Relaxed structures: Ga6Al2AsSb7

One point defect at a time was put into Ga6Al2AsSb7: Ga-on-Al antisite (site 1 of 2); Ga vacancy (site 2 of 6). The perfect cell has 48 atoms. Its lattice was held, and the atoms relaxed.

A neutral Ga-on-Al antisite (site 1 of 2) in Ga6Al2AsSb7 (P3m1), 48-atom cell, relaxed in r2SCAN:
{"group": "P31m", "cell": {"a": 7.44, "c": 28.291}, "sites": [["Al", "1a", 0, 0, 0.3744], ["Al", "2b", "1/3", "2/3", 0.1205], ["Al", "2b", "1/3", "2/3", 0.3743], ["As", "1a", 0, 0, 0.9683], ["As", "2b", "1/3", "2/3", 0.9685], ["Ga", "1a", 0, 0, 0.1205], ["Ga", "1a", 0, 0, 0.6281], ["Ga", "1a", 0, 0, 0.881], ["Ga", "2b", "1/3", "2/3", 0.6281], ["Ga", "2b", "1/3", "2/3", 0.8811], ["Ga", "3c", 0, 0.3328, 0.9934], ["Ga", "3c", 0, 0.3331, 0.2475], ["Ga", "3c", 0, 0.3334, 0.7546], ["Ga", "3c", 0, 0.3334, 0.5017], ["Sb", "1a", 0, 0, 0.2149], ["Sb", "1a", 0, 0, 0.4692], ["Sb", "1a", 0, 0, 0.722], ["Sb", "2b", "1/3", "2/3", 0.2153], ["Sb", "2b", "1/3", "2/3", 0.4692], ["Sb", "2b", "1/3", "2/3", 0.722], ["Sb", "3c", 0, 0.3318, 0.0881], ["Sb", "3c", 0, 0.3331, 0.3417], ["Sb", "3c", 0, 0.3334, 0.5957], ["Sb", "3c", 0, 0.3334, 0.8483]]}

A neutral Ga-on-Al antisite (site 1 of 2) in Ga6Al2AsSb7 (P3m1), 48-atom cell, relaxed in PBEsol:
{"group": "P31m", "cell": {"a": 7.417, "c": 28.168}, "sites": [["Al", "1a", 0, 0, 0.3744], ["Al", "2b", "1/3", "2/3", 0.1204], ["Al", "2b", "1/3", "2/3", 0.3743], ["As", "1a", 0, 0, 0.9685], ["As", "2b", "1/3", "2/3", 0.9687], ["Ga", "1a", 0, 0, 0.1205], ["Ga", "1a", 0, 0, 0.6281], ["Ga", "1a", 0, 0, 0.8809], ["Ga", "2b", "1/3", "2/3", 0.6281], ["Ga", "2b", "1/3", "2/3", 0.8811], ["Ga", "3c", 0, 0.3328, 0.9933], ["Ga", "3c", 0, 0.3331, 0.2474], ["Ga", "3c", 0, 0.3334, 0.7546], ["Ga", "3c", 0, 0.3334, 0.5017], ["Sb", "1a", 0, 0, 0.2149], ["Sb", "1a", 0, 0, 0.4693], ["Sb", "1a", 0, 0, 0.7221], ["Sb", "2b", "1/3", "2/3", 0.2153], ["Sb", "2b", "1/3", "2/3", 0.4692], ["Sb", "2b", "1/3", "2/3", 0.7221], ["Sb", "3c", 0, 0.3315, 0.088], ["Sb", "3c", 0, 0.3331, 0.3416], ["Sb", "3c", 0, 0.3334, 0.5958], ["Sb", "3c", 0, 0.3335, 0.8484]]}

A neutral Ga vacancy (site 2 of 6) in Ga6Al2AsSb7 (P3m1), 48-atom cell, spin-polarized, relaxed in r2SCAN:
{"group": "P31m", "cell": {"a": 7.44, "c": 28.291}, "sites": [["Al", "3c", 0, 0.6708, 0.1245], ["Al", "3c", 0, 0.6725, 0.371], ["As", "3c", 0, 0.666, 0.9696], ["Ga", "1a", 0, 0, 0.5004], ["Ga", "1a", 0, 0, 0.7548], ["Ga", "1a", 0, 0, 0.9947], ["Ga", "2b", "1/3", "2/3", 0.2446], ["Ga", "2b", "1/3", "2/3", 0.4995], ["Ga", "2b", "1/3", "2/3", 0.7547], ["Ga", "2b", "1/3", "2/3", 0.9966], ["Ga", "3c", 0, 0.666, 0.8822], ["Ga", "3c", 0, 0.6663, 0.6273], ["Sb", "1a", 0, 0, 0.0883], ["Sb", "1a", 0, 0, 0.3343], ["Sb", "1a", 0, 0, 0.5947], ["Sb", "1a", 0, 0, 0.8489], ["Sb", "2b", "1/3", "2/3", 0.0916], ["Sb", "2b", "1/3", "2/3", 0.3398], ["Sb", "2b", "1/3", "2/3", 0.5941], ["Sb", "2b", "1/3", "2/3", 0.8486], ["Sb", "3c", 0, 0.6666, 0.7216], ["Sb", "3c", 0, 0.6681, 0.4669], ["Sb", "3c", 0, 0.707, 0.2193]]}

A neutral Ga vacancy (site 2 of 6) in Ga6Al2AsSb7 (P3m1), 48-atom cell, spin-polarized, relaxed in PBEsol:
{"group": "P31m", "cell": {"a": 7.417, "c": 28.168}, "sites": [["Al", "3c", 0, 0.6723, 0.1254], ["Al", "3c", 0, 0.678, 0.3703], ["As", "3c", 0, 0.6656, 0.9705], ["Ga", "1a", 0, 0, 0.5004], ["Ga", "1a", 0, 0, 0.7552], ["Ga", "1a", 0, 0, 0.994], ["Ga", "2b", "1/3", "2/3", 0.2432], ["Ga", "2b", "1/3", "2/3", 0.4992], ["Ga", "2b", "1/3", "2/3", 0.7549], ["Ga", "2b", "1/3", "2/3", 0.9969], ["Ga", "3c", 0, 0.6657, 0.8829], ["Ga", "3c", 0, 0.6662, 0.6273], ["Sb", "1a", 0, 0, 0.0878], ["Sb", "1a", 0, 0, 0.329], ["Sb", "1a", 0, 0, 0.5947], ["Sb", "1a", 0, 0, 0.8494], ["Sb", "2b", "1/3", "2/3", 0.0922], ["Sb", "2b", "1/3", "2/3", 0.3391], ["Sb", "2b", "1/3", "2/3", 0.594], ["Sb", "2b", "1/3", "2/3", 0.8489], ["Sb", "3c", 0, 0.6667, 0.7218], ["Sb", "3c", 0, 0.6683, 0.4663], ["Sb", "3c", 0, 0.7203, 0.2203]]}
